Relaxed structures: Rb2PdH4

Films of Rb2PdH4 with (100) faces were cut to different thicknesses. Each has the bulk's composition, and bare surfaces. The in-plane lattice was held at the bulk's, and all atoms relaxed.

Rb2PdH4 (P42/mnm), relaxed in HSE06:
{"group": "P4_2/mnm", "cell": {"a": 5.891, "c": 8.674}, "sites": [["H", "4e", 0, 0, 0.1898], ["H", "4f", 0.1978, 0.1978, 0], ["Pd", "2a", 0, 0, 0], ["Rb", "4d", 0, 0.5, 0.25]]}

Rb2PdH4 (P42/mnm), relaxed in PBEsol:
{"group": "P4_2/mnm", "cell": {"a": 5.813, "c": 8.461}, "sites": [["H", "4e", 0, 0, 0.1945], ["H", "4f", 0.2004, 0.2004, 0], ["Pd", "2a", 0, 0, 0], ["Rb", "4d", 0, 0.5, 0.25]]}

Rb2PdH4 (P42/mnm), relaxed in r2SCAN+D3(BJ):
{"group": "P4_2/mnm", "cell": {"a": 5.811, "c": 8.448}, "sites": [["H", "4e", 0, 0, 0.1947], ["H", "4f", 0.2004, 0.2004, 0], ["Pd", "2a", 0, 0, 0], ["Rb", "4d", 0, 0.5, 0.25]]}

The (100) surface of Rb2PdH4 (P42/mnm), 5.8 Å film, relaxed in HSE06:
14
Lattice="5.8912 0 0 0 8.6728 0 0 0 18.2362" pbc="T T F"
H 1.162 0 6.702
Rb 2.944 2.022 7.665
Rb 2.944 6.65 7.665
H 0.011 1.647 7.811
H 0.011 7.026 7.811
Pd 0.001 0 7.853
H 4.708 0 9.022
H 1.762 4.336 9.214
H 2.957 2.689 10.425
Pd 2.946 4.336 10.383
H 2.957 5.984 10.425
Rb 5.89 2.314 10.571
Rb 5.89 6.359 10.571
H 4.108 4.336 11.534

The (100) surface of Rb2PdH4 (P42/mnm), 5.8 Å film, relaxed in PBEsol:
14
Lattice="5.8131 0 0 0 8.461 0 0 0 18.2362" pbc="T T F"
H 1.117 0 6.682
Rb 2.917 1.971 7.677
Rb 2.917 6.49 7.677
H 0.013 1.647 7.82
H 0.013 6.814 7.82
Pd 5.81 0 7.872
H 4.652 0 9.066
H 1.745 4.23 9.17
H 2.919 2.584 10.416
Pd 2.904 4.23 10.364
H 2.919 5.877 10.416
Rb 0.01 2.259 10.559
Rb 0.01 6.202 10.559
H 4.024 4.23 11.554

The (100) surface of Rb2PdH4 (P42/mnm), 5.8 Å film, relaxed in r2SCAN:
14
Lattice="5.8654 0 0 0 8.5665 0 0 0 18.2362" pbc="T T F"
H 1.116 0 6.657
Rb 2.941 1.996 7.656
Rb 2.941 6.57 7.656
Pd 5.864 0 7.85
H 0.011 1.648 7.806
H 0.011 6.919 7.806
H 4.712 0 9.053
H 1.779 4.283 9.184
H 2.944 2.636 10.43
Pd 2.932 4.283 10.386
H 2.944 5.931 10.43
Rb 0.008 2.287 10.58
Rb 0.008 6.279 10.58
H 4.048 4.283 11.579

The (100) surface of Rb2PdH4 (P42/mnm), 5.8 Å film, relaxed in r2SCAN+D3(BJ):
14
Lattice="5.8114 0 0 0 8.4486 0 0 0 18.2362" pbc="T T F"
H 1.102 0 6.635
Rb 2.918 1.99 7.643
Rb 2.918 6.459 7.643
Pd 5.809 0 7.839
H 0.01 1.647 7.799
H 0.01 6.801 7.799
H 4.666 0 9.049
H 1.76 4.224 9.187
H 2.916 2.577 10.437
Pd 2.904 4.224 10.397
H 2.916 5.872 10.437
Rb 0.012 2.235 10.593
Rb 0.012 6.214 10.593
H 4.008 4.224 11.601

The (100) surface of Rb2PdH4 (P42/mnm), 8.7 Å film, relaxed in HSE06:
21
Lattice="5.8912 0 0 0 8.6728 0 0 0 21.1427" pbc="T T F"
H 1.195 0 6.669
Pd 5.856 0 7.744
H 5.868 1.65 7.714
Rb 2.911 2.029 7.669
Rb 2.911 6.644 7.669
H 5.868 7.023 7.714
H 4.606 0 8.841
H 1.931 4.336 9.272
Rb 0 2.17 10.571
H 2.946 2.692 10.571
Pd 2.946 4.336 10.571
H 2.946 5.981 10.571
Rb 0 6.503 10.571
H 3.96 4.336 11.871
H 1.285 0 12.302
Pd 0.035 0 13.399
H 0.023 1.65 13.429
H 0.023 7.023 13.429
Rb 2.98 2.029 13.474
Rb 2.98 6.644 13.474
H 4.696 0 14.473

The (100) surface of Rb2PdH4 (P42/mnm), 8.7 Å film, relaxed in PBEsol:
21
Lattice="5.8131 0 0 0 8.461 0 0 0 21.1427" pbc="T T F"
H 1.124 0 6.651
H 5.766 1.649 7.732
Rb 2.856 1.978 7.704
Rb 2.856 6.483 7.704
H 5.766 6.812 7.732
Pd 5.751 0 7.774
H 4.533 0 8.906
H 1.872 4.23 9.289
Rb 0 2.12 10.571
H 2.907 2.586 10.571
Pd 2.907 4.23 10.571
H 2.907 5.875 10.571
Rb 0 6.341 10.571
H 3.941 4.23 11.854
H 1.28 0 12.237
Pd 0.062 0 13.369
H 0.047 1.649 13.411
Rb 2.957 1.978 13.438
Rb 2.957 6.483 13.438
H 0.047 6.812 13.411
H 4.689 0 14.492

The (100) surface of Rb2PdH4 (P42/mnm), 8.7 Å film, relaxed in r2SCAN:
21
Lattice="5.8654 0 0 0 8.5665 0 0 0 21.1427" pbc="T T F"
H 1.138 0 6.624
Pd 5.815 0 7.745
H 5.827 1.65 7.71
Rb 2.889 2.005 7.676
Rb 2.889 6.561 7.676
H 5.827 6.916 7.71
H 4.597 0 8.881
H 1.892 4.283 9.292
Rb 0 2.15 10.571
H 2.933 2.638 10.571
Pd 2.933 4.283 10.571
H 2.933 5.928 10.571
Rb 0 6.417 10.571
H 3.973 4.283 11.851
H 1.268 0 12.262
Pd 0.051 0 13.398
H 0.039 1.65 13.433
H 0.039 6.916 13.433
Rb 2.976 2.005 13.467
Rb 2.976 6.561 13.467
H 4.728 0 14.519

The (100) surface of Rb2PdH4 (P42/mnm), 8.7 Å film, relaxed in r2SCAN+D3(BJ):
21
Lattice="5.8114 0 0 0 8.4486 0 0 0 21.1427" pbc="T T F"
H 1.125 0 6.606
Pd 5.762 0 7.741
H 5.775 1.65 7.707
Rb 2.866 1.998 7.669
Rb 2.866 6.45 7.669
H 5.775 6.799 7.707
H 4.556 0 8.888
H 1.856 4.224 9.301
Rb 0 2.114 10.571
H 2.906 2.58 10.571
Pd 2.906 4.224 10.571
H 2.906 5.869 10.571
Rb 0 6.335 10.571
H 3.955 4.224 11.842
H 1.255 0 12.255
Pd 0.049 0 13.402
H 0.037 1.65 13.436
H 0.037 6.799 13.436
Rb 2.945 1.998 13.473
Rb 2.945 6.45 13.473
H 4.687 0 14.537

The (100) surface of Rb2PdH4 (P42/mnm), 11.6 Å film, relaxed in HSE06:
28
Lattice="5.8912 0 0 0 8.6728 0 0 0 24.0492" pbc="T T F"
H 1.202 0 6.661
Rb 2.928 2.032 7.64
Rb 2.928 6.641 7.64
Pd 5.872 0 7.747
H 5.884 1.649 7.717
H 5.884 7.023 7.717
H 4.63 0 8.851
H 1.863 4.336 9.254
H 2.964 2.691 10.492
Pd 2.966 4.336 10.481
H 2.964 5.982 10.492
Rb 0.013 2.172 10.572
Rb 0.013 6.501 10.572
H 4.072 4.336 11.702
H 1.126 0 12.348
Rb 2.959 2.164 13.477
Rb 2.959 6.509 13.477
Pd 0.02 0 13.568
H 0.019 1.645 13.557
H 0.019 7.027 13.557
H 4.809 0 14.795
H 1.684 4.336 15.198
H 2.939 2.687 16.332
Pd 2.927 4.336 16.303
H 2.939 5.986 16.332
Rb 5.874 2.305 16.409
Rb 5.874 6.368 16.409
H 4.147 4.336 17.389

The (100) surface of Rb2PdH4 (P42/mnm), 11.6 Å film, relaxed in PBEsol:
28
Lattice="5.8131 0 0 0 8.461 0 0 0 24.0492" pbc="T T F"
H 1.162 0 6.679
Rb 2.896 1.984 7.696
Rb 2.896 6.477 7.696
Pd 5.791 0 7.805
H 5.807 1.649 7.765
H 5.807 6.812 7.765
H 4.573 0 8.937
H 1.815 4.23 9.279
H 2.926 2.585 10.51
Pd 2.926 4.23 10.498
H 2.926 5.876 10.51
Rb 0.019 2.123 10.596
Rb 0.019 6.338 10.596
H 4.036 4.23 11.714
H 1.129 0 12.336
H 0.019 1.645 13.539
Rb 2.926 2.107 13.453
Rb 2.926 6.354 13.453
H 0.019 6.816 13.539
Pd 0.019 0 13.551
H 4.721 0 14.77
H 1.667 4.23 15.113
Pd 2.885 4.23 16.244
H 2.9 2.582 16.285
H 2.9 5.879 16.285
Rb 5.803 2.247 16.353
Rb 5.803 6.214 16.353
H 4.069 4.23 17.371

The (100) surface of Rb2PdH4 (P42/mnm), 11.6 Å film, relaxed in r2SCAN:
28
Lattice="5.8654 0 0 0 8.5665 0 0 0 24.0492" pbc="T T F"
H 1.159 0 6.629
H 5.856 1.65 7.724
Rb 2.919 2.009 7.651
Rb 2.919 6.558 7.651
H 5.856 6.917 7.724
Pd 5.843 0 7.758
H 4.63 0 8.899
H 1.842 4.283 9.269
H 2.953 2.638 10.497
Pd 2.954 4.283 10.487
H 2.953 5.929 10.497
Rb 0.02 2.151 10.584
Rb 0.02 6.416 10.584
H 4.066 4.283 11.703
H 1.133 0 12.346
Rb 2.953 2.133 13.465
Rb 2.953 6.434 13.465
Pd 0.021 0 13.562
H 0.021 1.646 13.552
H 0.021 6.921 13.552
H 4.774 0 14.78
H 1.698 4.283 15.15
H 2.923 2.634 16.325
Pd 2.91 4.283 16.291
H 2.923 5.933 16.325
Rb 5.852 2.274 16.398
Rb 5.852 6.292 16.398
H 4.091 4.283 17.421

The (100) surface of Rb2PdH4 (P42/mnm), 11.6 Å film, relaxed in r2SCAN+D3(BJ):
28
Lattice="5.8114 0 0 0 8.4486 0 0 0 24.0492" pbc="T T F"
H 1.139 0 6.622
H 5.798 1.649 7.734
Rb 2.893 2 7.656
Rb 2.893 6.449 7.656
H 5.798 6.799 7.734
Pd 5.785 0 7.767
H 4.585 0 8.921
H 1.814 4.224 9.285
H 2.929 2.579 10.506
Pd 2.929 4.224 10.498
H 2.929 5.869 10.506
Rb 0.024 2.116 10.596
Rb 0.024 6.333 10.596
H 4.044 4.224 11.709
H 1.139 0 12.34
H 0.023 1.645 13.543
Rb 2.929 2.109 13.453
Rb 2.929 6.34 13.453
H 0.023 6.804 13.543
Pd 0.024 0 13.551
H 4.719 0 14.764
H 1.68 4.224 15.129
H 2.893 2.575 16.315
Pd 2.88 4.224 16.282
H 2.893 5.873 16.315
Rb 5.799 2.224 16.393
Rb 5.799 6.224 16.393
H 4.044 4.224 17.427

The (100) surface of Rb2PdH4 (P42/mnm), 14.5 Å film, relaxed in HSE06:
35
Lattice="5.8912 0 0 0 8.6728 0 0 0 26.9557" pbc="T T F"
H 1.183 0 6.633
Rb 2.905 2.033 7.62
Rb 2.905 6.64 7.62
Pd 5.85 0 7.715
H 5.861 1.65 7.685
H 5.861 7.023 7.685
H 4.604 0 8.817
H 1.855 4.336 9.24
Rb 5.884 2.169 10.541
H 2.945 2.691 10.487
Pd 2.947 4.336 10.477
H 2.945 5.982 10.487
Rb 5.884 6.504 10.541
H 4.041 4.336 11.708
H 1.181 0 12.329
Pd 0 0 13.478
H 0 1.647 13.478
Rb 2.946 2.165 13.478
Rb 2.946 6.508 13.478
H 0 7.026 13.478
H 4.71 0 14.627
H 1.85 4.336 15.248
Rb 0.007 2.169 16.414
Rb 0.007 6.504 16.414
H 2.946 2.691 16.469
Pd 2.945 4.336 16.479
H 2.946 5.982 16.469
H 4.036 4.336 17.716
H 1.287 0 18.139
Pd 0.041 0 19.241
H 0.03 1.65 19.271
Rb 2.986 2.033 19.335
Rb 2.986 6.64 19.335
H 0.03 7.023 19.271
H 4.708 0 20.322

The (100) surface of Rb2PdH4 (P42/mnm), 14.5 Å film, relaxed in PBEsol:
35
Lattice="5.8131 0 0 0 8.461 0 0 0 26.9557" pbc="T T F"
H 1.143 0 6.673
Rb 2.871 1.984 7.701
Rb 2.871 6.477 7.701
Pd 5.769 0 7.794
H 5.784 1.648 7.753
H 5.784 6.812 7.753
H 4.548 0 8.922
H 1.803 4.23 9.289
H 2.901 2.585 10.529
Pd 2.902 4.23 10.518
H 2.901 5.876 10.529
Rb 5.807 2.12 10.585
Rb 5.807 6.341 10.585
H 4.002 4.23 11.743
H 1.178 0 12.327
Pd 0 0 13.478
H 0 1.646 13.478
Rb 2.907 2.109 13.478
Rb 2.907 6.352 13.478
H 0 6.815 13.478
H 4.635 0 14.629
H 1.811 4.23 15.213
Rb 0.006 2.12 16.371
H 2.912 2.585 16.426
Pd 2.911 4.23 16.438
H 2.912 5.876 16.426
Rb 0.006 6.341 16.371
H 4.01 4.23 17.667
H 1.265 0 18.034
Pd 0.044 0 19.162
H 0.029 1.648 19.202
H 0.029 6.812 19.202
Rb 2.942 1.984 19.255
Rb 2.942 6.477 19.255
H 4.67 0 20.283

The (100) surface of Rb2PdH4 (P42/mnm), 14.5 Å film, relaxed in r2SCAN:
35
Lattice="5.8654 0 0 0 8.5665 0 0 0 26.9557" pbc="T T F"
H 1.137 0 6.611
Rb 2.893 2.009 7.644
Rb 2.893 6.557 7.644
Pd 5.818 0 7.736
H 5.83 1.65 7.701
H 5.83 6.917 7.701
H 4.602 0 8.874
H 1.832 4.283 9.268
H 2.932 2.637 10.505
Pd 2.933 4.283 10.496
H 2.932 5.929 10.505
Rb 5.862 2.147 10.561
Rb 5.862 6.419 10.561
H 4.036 4.283 11.72
H 1.179 0 12.327
Pd 0 0 13.478
H 0 1.647 13.478
Rb 2.933 2.135 13.478
Rb 2.933 6.431 13.478
H 0 6.92 13.478
H 4.686 0 14.629
H 1.829 4.283 15.236
Rb 0.003 2.147 16.395
Rb 0.003 6.419 16.395
H 2.933 2.637 16.451
Pd 2.932 4.283 16.46
H 2.933 5.929 16.451
H 4.034 4.283 17.688
H 1.263 0 18.082
Pd 0.048 0 19.22
H 0.035 1.65 19.254
Rb 2.973 2.009 19.312
Rb 2.973 6.557 19.312
H 0.035 6.917 19.254
H 4.729 0 20.345

The (100) surface of Rb2PdH4 (P42/mnm), 14.5 Å film, relaxed in r2SCAN+D3(BJ):
35
Lattice="5.8114 0 0 0 8.4486 0 0 0 26.9557" pbc="T T F"
H 1.12 0 6.614
H 5.775 1.649 7.72
Rb 2.868 2.001 7.66
Rb 2.868 6.448 7.66
H 5.775 6.799 7.72
Pd 5.763 0 7.754
H 4.56 0 8.905
H 1.802 4.224 9.294
H 2.907 2.58 10.525
Pd 2.907 4.224 10.517
H 2.907 5.869 10.525
Rb 5.81 2.115 10.581
Rb 5.81 6.334 10.581
H 4.013 4.224 11.737
H 1.177 0 12.326
Pd 0 0 13.478
H 0 1.645 13.478
Rb 2.906 2.11 13.478
Rb 2.906 6.338 13.478
H 0 6.803 13.478
H 4.634 0 14.63
H 1.798 4.224 15.219
Rb 0.001 2.115 16.375
H 2.905 2.58 16.431
Pd 2.904 4.224 16.438
H 2.905 5.869 16.431
Rb 0.001 6.334 16.375
H 4.009 4.224 17.662
H 1.252 0 18.051
Pd 0.049 0 19.201
H 0.036 1.649 19.235
H 0.036 6.799 19.235
Rb 2.943 2.001 19.296
Rb 2.943 6.448 19.296
H 4.691 0 20.342
